Al4Te3Se (C2/m)

Al4Te3Se was built from InTe (R-3m) by replacing 25% of the Te by Se in an ordered pattern, then rearranging the Se and Te atoms into a pattern of space group C2/m, then replacing In by Al.

Method
We optimised the atoms and lattice with plane-wave r2SCAN+D3(BJ) in VASP, keeping the symmetry. We then ran the hybrid HSE06+D3(BJ) (VASP) on the result. For comparison we relaxed it with rev-vdW-DF2 (VASP).

Computing times, on virtual CPUs of a shared AMD EPYC server
Method | k-points | One run
r2SCAN+D3(BJ) (VASP) | 4×4×4 | not given
r2SCAN+D3(BJ) (GPAW) | 4×4×4 | 11 min on 8 CPUs
rev-vdW-DF2 (VASP) | 4×4×4 | not given
HSE06+D3(BJ) (VASP) | 2×2×2 | not given
One run is the wall time to compute the 16-atom cell from scratch, at fixed geometry with those k-points, plus any analysis of its bands, orbitals and charges, which differs between methods. Semilocal runs correct the energies, forces and stresses of HSE06+D3(BJ) (VASP) for a coarse k-mesh, and a single run's time leaves them out.

Spin-orbit coupling is left out of the properties listed below, though the crystal holds Te. The HSE06+D3(BJ) k-mesh is coarse, which can put its gap about 0.05 eV off.

Structure
The crystal is monoclinic (C2/m). Its primitive cell in fractional coordinates:
a, b, c = 8.013, 8.013, 9.71 Å; α, β, γ = 90.44°, 113.92°, 119.97°
Al 0.8994 0.9404 0.8398
Al 0.3949 0.4541 0.849
Al 0.3796 0.9373 0.8442
Al 0.9069 0.4645 0.8442
Al 0.092 0.0448 0.1368
Al 0.5875 0.5585 0.146
Al 0.1073 0.5616 0.1417
Al 0.58 0.0344 0.1417
Se 0.5123 0.7621 0.2744
Se 0.9746 0.7368 0.7114
Te 0.016 0.2622 0.2782
Te 0.0242 0.7676 0.2923
Te 0.5247 0.2681 0.2923
Te 0.4709 0.2367 0.7076
Te 0.4627 0.7313 0.6935
Te 0.9622 0.2308 0.6935

Stability
At 0 K, the machine-learned potential MACE-MPA-0+D3(BJ) finds no imaginary vibration in a supercell of 64 atoms.

Properties
Band gap (eV): r2SCAN+D3(BJ) gives 1.34, HSE06+D3(BJ) gives 1.68, rev-vdW-DF2 gives 1.00
Formation energy (eV/atom): r2SCAN+D3(BJ) gives −0.508, rev-vdW-DF2 gives −0.453
Volume per atom (Å³): r2SCAN+D3(BJ) gives 29.75, rev-vdW-DF2 gives 29.89
Harmonic-mean electron mass (m_e): r2SCAN+D3(BJ) gives 0.412

In r2SCAN+D3(BJ) the gap is indirect.